Relaxed structures: Ba2PtAuAs2

One point defect at a time was put into Ba2PtAuAs2: Au-on-Pt antisite; Au vacancy. The perfect cell has 24 atoms. Its lattice was held, and the atoms relaxed.

Ba2PtAuAs2 (P-6m2), relaxed in PBEsol (GPAW):
{"group": "P-6m2", "cell": {"a": 4.399, "c": 9.372}, "sites": [["As", "1b", 0, 0, 0.5], ["As", "1c", "1/3", "2/3", 0], ["Au", "1d", "1/3", "2/3", 0.5], ["Ba", "2i", "2/3", "1/3", 0.2413], ["Pt", "1a", 0, 0, 0]]}

A neutral Au-on-Pt antisite in Ba2PtAuAs2 (P-6m2), 24-atom cell, relaxed in PBEsol (GPAW):
{"group": "P-6m2", "cell": {"a": 8.798, "c": 9.372}, "sites": [["As", "1b", 0, 0, 0.5], ["As", "1e", "2/3", "1/3", 0], ["As", "3j", 0.172, 0.3439, 0], ["As", "3k", 0.5, 0, 0.5], ["Au", "1a", 0, 0, 0], ["Au", "1f", "2/3", "1/3", 0.5], ["Au", "3k", 0.1664, 0.3328, 0.5], ["Ba", "2h", "1/3", "2/3", 0.2434], ["Ba", "6n", 0.3367, 0.1683, 0.2411], ["Pt", "3j", 0.5006, 0.0012, 0]]}

A neutral Au vacancy in Ba2PtAuAs2 (P-6m2), 24-atom cell, relaxed in PBEsol (GPAW):
{"group": "P-6m2", "cell": {"a": 8.798, "c": 9.372}, "sites": [["As", "1a", 0, 0, 0], ["As", "1d", "1/3", "2/3", 0.5], ["As", "3j", 0.0012, 0.5006, 0], ["As", "3k", 0.3292, 0.1646, 0.5], ["Au", "3k", 0.5024, 0.0047, 0.5], ["Ba", "2i", "2/3", "1/3", 0.2436], ["Ba", "6n", 0.165, 0.33, 0.246], ["Pt", "1c", "1/3", "2/3", 0], ["Pt", "3j", 0.3331, 0.1666, 0]]}
